Relaxed structures: NiBi

In NiBi, one Bi atom in 16 was replaced by As or Pb. All runs used one cell of 32 atoms, in which the atoms and the lattice relaxed.

As substituting for Bi in NiBi (P63/mmc), 1 in 16, relaxed in PBEsol (VASP):
{"group": "P-6m2", "cell": {"a": 8.13, "c": 10.369}, "sites": [["As", "1a", 0, 0, 0], ["Bi", "1b", 0, 0, 0.5], ["Bi", "2i", "2/3", "1/3", 0.2419], ["Bi", "3j", 0.001, 0.5005, 0], ["Bi", "3k", 0.5017, 0.0034, 0.5], ["Bi", "6n", 0.1667, 0.3333, 0.2505], ["Ni", "2h", "1/3", "2/3", 0.1263], ["Ni", "2h", "1/3", "2/3", 0.3765], ["Ni", "6n", 0.3076, 0.1538, 0.119], ["Ni", "6n", 0.3356, 0.1678, 0.3726]]}

Pb substituting for Bi in NiBi (P63/mmc), 1 in 16, relaxed in PBEsol (VASP):
{"group": "P-6m2", "cell": {"a": 8.209, "c": 10.32}, "sites": [["Bi", "1b", 0, 0, 0.5], ["Bi", "2i", "2/3", "1/3", 0.2506], ["Bi", "3j", 0.5, 0.0001, 0], ["Bi", "3k", 0.001, 0.5005, 0.5], ["Bi", "6n", 0.1661, 0.3321, 0.249], ["Ni", "2h", "1/3", "2/3", 0.1248], ["Ni", "2h", "1/3", "2/3", 0.374], ["Ni", "6n", 0.3334, 0.1667, 0.375], ["Ni", "6n", 0.3347, 0.1674, 0.125], ["Pb", "1a", 0, 0, 0]]}
